Relaxed structures: Fe6CoPt

A uniaxial stress strained Fe6CoPt along [110]. Positive strain is tensile. The atoms and the rest of the lattice relaxed, so that the only stress is the imposed one.

Fe6CoPt (P4/mmm), -1.2% uniaxial strain along [110], spin-polarized, relaxed in PBE (VASP):
{"group": "Cmmm", "cell": {"a": 5.745, "b": 5.837, "c": 5.859}, "sites": [["Co", "2d", 0, 0, 0.5], ["Fe", "2b", 0, 0.5, 0], ["Fe", "2c", 0, 0.5, 0.5], ["Fe", "8m", 0.25, 0.25, 0.2631], ["Pt", "2a", 0, 0, 0]]}

Fe6CoPt (P4/mmm), -2.4% uniaxial strain along [110], spin-polarized, relaxed in PBE (VASP):
{"group": "Cmmm", "cell": {"a": 5.675, "b": 5.859, "c": 5.889}, "sites": [["Co", "2d", 0, 0, 0.5], ["Fe", "2b", 0, 0.5, 0], ["Fe", "2c", 0, 0.5, 0.5], ["Fe", "8m", 0.25, 0.25, 0.2633], ["Pt", "2a", 0, 0, 0]]}

Fe6CoPt (P4/mmm), -3.6% uniaxial strain along [110], spin-polarized, relaxed in PBE (VASP):
{"group": "Cmmm", "cell": {"a": 5.605, "b": 5.879, "c": 5.923}, "sites": [["Co", "2d", 0, 0, 0.5], ["Fe", "2b", 0, 0.5, 0], ["Fe", "2c", 0, 0.5, 0.5], ["Fe", "8m", 0.25, 0.25, 0.2636], ["Pt", "2a", 0, 0, 0]]}

Fe6CoPt (P4/mmm), -3.6% uniaxial strain along [110], other dimensions held, spin-polarized, relaxed in PBE (VASP):
{"group": "Cmmm", "cell": {"a": 5.605, "b": 5.814, "c": 5.829}, "sites": [["Co", "2d", 0, 0, 0.5], ["Fe", "2b", 0, 0.5, 0], ["Fe", "2c", 0, 0.5, 0.5], ["Fe", "8m", 0.25, 0.25, 0.2636], ["Pt", "2a", 0, 0, 0]]}
